ScGa2F9 (P-3m1)

ScGa2F9 was built from ScF3 (R32) by replacing 66.7% of the Sc by Y in an ordered pattern, then replacing Y by Ga.

Method
PBE: plane-wave DFT, gave the structure
HSE06: hybrid DFT, at the PBE geometry
PET-MAD-S 1.6: machine-learned potential, relaxed for itself

Computing times, on virtual CPUs of a shared Intel Xeon (Granite Rapids) server
Method | k-points | One run
PBE | 5×5×4 | 27 s on 1 CPU
HSE06 | 3×3×2 | 52 s on 1 CPU
PET-MAD-S 1.6 | n/a | under 1 s on 1 CPU
One run is the wall time to compute the 12-atom cell from scratch, at fixed geometry with those k-points, plus any analysis of its bands, orbitals and charges, which differs between methods.

Structure
Trigonal, P-3m1 (No. 164), with a = 5.513 Å, c = 6.767 Å
F 3f (0, 1/2, 1/2), 6i (0.3429, 0.1714, 0.175)
Ga 2d (2/3, 1/3, 0.340)
Sc 1a (0, 0, 0)

Sc has 6 F at 2.02 Å; Ga has 6 F at 1.91 to 1.92 Å.

Properties
Property | Method and value
Band gap (eV) | PBE gives 5.42, HSE06 gives 7.84
Formation energy (eV/atom) | PBE gives −3.045, PET-MAD-S 1.6 gives −3.354
Volume per atom (Å³) | PBE gives 14.84, PET-MAD-S 1.6 gives 14.29
Mean static permittivity | PBE gives 7.3
Bulk modulus (GPa) | PBE gives 102, PET-MAD-S 1.6 gives 113
Harmonic-mean electron mass (m_e) | PBE gives 0.583
Mean electronic permittivity | PBE gives 2.20
Shear modulus (GPa) | PBE gives 49, PET-MAD-S 1.6 gives 53
Highest TO phonon at Γ (cm⁻¹) | PBE gives 647, PET-MAD-S 1.6 gives 694

In PBE the gap is indirect; the valence edge is mainly F p.

Stability
At 0 K, PBE finds no imaginary vibration at the zone centre, though PET-MAD-S 1.6 finds it unstable, with imaginary vibration in a supercell of 48 atoms (down to 68i cm⁻¹).